Relaxed structures: Tl4PbI6

In Tl4PbI6, every Tl atom was replaced by K or In. Each began in the structure of Tl4PbI6, and the atoms and the lattice relaxed within its symmetry.

Tl4PbI6 (Pbam), relaxed in PBEsol (Quantum ESPRESSO):
{"group": "Pbam", "cell": {"a": 9.756, "b": 18.769, "c": 4.536}, "sites": [["I", "4g", 0.092, 0.2865, 0], ["I", "4g", 0.1928, 0.5557, 0], ["I", "4h", 0.0609, 0.8827, 0.5], ["Pb", "2a", 0, 0, 0], ["Tl", "4h", 0.1033, 0.4206, 0.5], ["Tl", "4h", 0.2062, 0.7046, 0.5]]}

K4PbI6 (Pbam), held on the lattice of Tl4PbI6, relaxed in PBEsol (Quantum ESPRESSO):
{"group": "Pbam", "cell": {"a": 9.757, "b": 18.764, "c": 4.535}, "sites": [["I", "4g", 0.0768, 0.2861, 0], ["I", "4g", 0.1882, 0.5527, 0], ["I", "4h", 0.0491, 0.8833, 0.5], ["K", "4h", 0.1134, 0.4188, 0.5], ["K", "4h", 0.2114, 0.7051, 0.5], ["Pb", "2a", 0, 0, 0]]}
